Computed properties of HfZr7Au8In4 (Amm2)

This crystal was built from Hf2Au2In (P42/mnm) by replacing 87.5% of the Hf by Zr in an ordered pattern.

How was it computed?
Structure relaxed by r2SCAN in a DFT program. Relaxed separately: PBEsol and the machine-learned potential MACE-MPA-0.

Computing times, on virtual CPUs of a shared AMD EPYC server
Method | k-points | One run
r2SCAN | 4×4×5 | 2.5 min on 2 CPUs
PBEsol | 4×4×5 | 3.3 min on 1 CPU
r2SCAN+rVV10 | 4×4×5 | 93 s on 2 CPUs
MACE-MPA-0 | n/a | under 1 s on 1 CPU
One run is the wall time to compute the 20-atom cell from scratch, at fixed geometry with those k-points, plus any analysis of its bands, orbitals and charges, which differs between methods.

The density of states is a broadened average over interpolated bands, and can be 20% or more from the value at the Fermi level itself.

Where are the atoms?
data_HfZr7Au8In4
_symmetry_space_group_name_H-M 'Amm2'
_symmetry_Int_Tables_number 38
_cell_length_a 7.07
_cell_length_b 10.728
_cell_length_c 10.694
_cell_angle_alpha 90
_cell_angle_beta 90
_cell_angle_gamma 90
loop_
_atom_site_label
_atom_site_fract_x
_atom_site_fract_y
_atom_site_fract_z
In1 0.2503 0.2493 0.2504
Zr1 0 0.3514 0.4997
Zr2 0.5 0 0.3511
Hf1 0.5 0 0.6472
Zr3 0 0 0.3041
Zr4 0 0 0.6969
Zr5 0.5 0.1959 0.0002
Au1 0.2066 0.3713 0.0012
Au2 0.2941 0 0.1281
Au3 0.2957 0 0.8692

What does the calculation predict?
Property | Method and value
Formation energy (eV/atom) | r2SCAN gives −0.606, PBEsol gives −0.586, MACE-MPA-0 gives −0.502
Volume per atom (Å³) | r2SCAN gives 20.28, PBEsol gives 19.80, MACE-MPA-0 gives 20.80
Bulk modulus (GPa) | r2SCAN gives 137, PBEsol gives 141, MACE-MPA-0 gives 121
Density of states within 0.4 eV of E_F (states/eV per atom) | r2SCAN gives 0.55, PBEsol gives 0.58
Shear modulus (GPa) | r2SCAN gives 60, PBEsol gives 62, MACE-MPA-0 gives 40
Debye temperature from elasticity (K) | r2SCAN gives 277, PBEsol gives 280, MACE-MPA-0 gives 229

It has no band gap in r2SCAN.

What is known of its stability?
At 0 K, PBEsol finds no imaginary vibration at the zone centre.